Tetragonal HfTi4N5 from first principles

The starting structure is that of TiN (Fm-3m), with 1/5 of the Ti replaced by Hf in one ordered arrangement.

How was it computed?
Structure relaxed by r2SCAN in our DFT code. Also run on that structure: the hybrid HSE06 (our DFT code). Relaxed separately: PBEsol (our DFT code) and the machine-learned potential MACE-MPA-0.

Computing times, on virtual CPUs of a shared AMD EPYC server
Method | k-points | One run
r2SCAN (our DFT code) | 10×10×10 | 62 s on 1 CPU
r2SCAN (VASP) | 10×10×10 | not given
PBEsol (our DFT code) | 10×10×10 | 41 s on 1 CPU
TM (VASP) | 10×10×10 | not given
r2SCAN (our DFT code, second run) | 10×10×10 | 48 s on 1 CPU
HSE06 (our DFT code) | 10×10×10 | 27 s on 16 CPUs
MACE-MPA-0 | n/a | under 1 s on 1 CPU
One run is the wall time to compute the 10-atom cell from scratch, at fixed geometry with those k-points, plus any analysis of its bands, orbitals and charges, which differs between methods.

HSE06 tends to make a metal's bands too wide and its moments too large, so a GGA is often nearer to measurement. The density of states is a broadened average over interpolated bands, and can be 20% or more from the value at the Fermi level itself.

Where are the atoms?
The crystal is tetragonal (I4/mmm). Its primitive cell in extended XYZ format, in Å:
10
Lattice="0 -3.0453 0 -3.0453 0 0 -1.5226 1.5226 -10.7793" pbc="T T T"
N -3.045 0 -8.562
N 0 0 0
N -1.523 -1.523 -2.217
N -3.045 0 -4.344
N -1.523 -1.523 -6.435
Ti -3.045 0 -6.45
Ti -1.523 -1.523 -8.5
Ti -3.045 0 -2.279
Ti -1.523 -1.523 -4.329
Hf -1.523 -1.523 0

What does the calculation predict?
Property | Method and value
Formation energy (eV/atom) | r2SCAN gives −1.916, PBEsol gives −1.889, MACE-MPA-0 gives −1.776
Volume per atom (Å³) | r2SCAN gives 10.00, PBEsol gives 9.80, MACE-MPA-0 gives 10.11
Bulk modulus (GPa) | PBEsol gives 289, MACE-MPA-0 gives 248
Density of states at E_F (states/eV per atom) | r2SCAN gives 0.41, HSE06 gives 0.33, PBEsol gives 0.41
Shear modulus (GPa) | PBEsol gives 188, MACE-MPA-0 gives 150
Debye temperature from elasticity (K) | PBEsol gives 774, MACE-MPA-0 gives 697

It has no band gap in r2SCAN, and the states at the Fermi level are mainly Ti d. It has none in HSE06 either.

What is known of its stability?
At 0 K, PBEsol finds no imaginary vibration at the zone centre.